Pb2Zn3SeTe4 (Imm2)

Pb2Zn3SeTe4 was built from Hg2Zn3SeTe4 (Imm2; itself made from ZnTe by substitution) by replacing Hg by Pb.

The geometry is from LDA (VASP, 450 eV cutoff) under symmetry constraints. Values from the machine-learned potential PET-MAD-S 1.6 follow a separate relaxation.

Computing times, on virtual CPUs of a shared server
Method | k-points | One run
LDA (VASP) | 5×5×5 | 5.1 min on 1 CPU
SCAN (VASP) | 5×5×5 | 36 min on 4 CPUs
PET-MAD-S 1.6 | n/a | under 1 s on 1 CPU
One run is the wall time to compute the 10-atom cell from scratch, at fixed geometry with those k-points, plus any analysis of its bands, orbitals and charges, which differs between methods.

A machine-learned potential finds that this structure, once disturbed, distorts and gains at least 47 meV per atom.

data_Pb2Zn3SeTe4
_symmetry_space_group_name_H-M 'Imm2'
_symmetry_Int_Tables_number 44
_cell_length_a 4.27
_cell_length_b 4.363
_cell_length_c 34.005
_cell_angle_alpha 90
_cell_angle_beta 90
_cell_angle_gamma 90
loop_
_atom_site_label
_atom_site_fract_x
_atom_site_fract_y
_atom_site_fract_z
Zn1 0 0 0.1112
Zn2 0 0 0.6973
Zn3 0 0 0.2839
Se1 0.5 0 0.0742
Te1 0 0.5 0.1536
Te2 0.5 0 0.24
Te3 0 0.5 0.3265
Te4 0.5 0 0.4542
Pb1 0 0 0.8911
Pb2 0 0 0.5181

Property | LDA | PET-MAD-S 1.6
Formation energy (eV/atom) | −0.257 | −0.462
Volume per atom (Å³) | 31.68 | 33.57

It has no band gap in LDA. Local-orbital revPBE+D3 in the program SIESTA disagrees on the band gap, giving 0.40 eV.

At 0 K, PET-MAD-S 1.6 finds it unstable, with imaginary vibration at the zone centre (down to 32i cm⁻¹).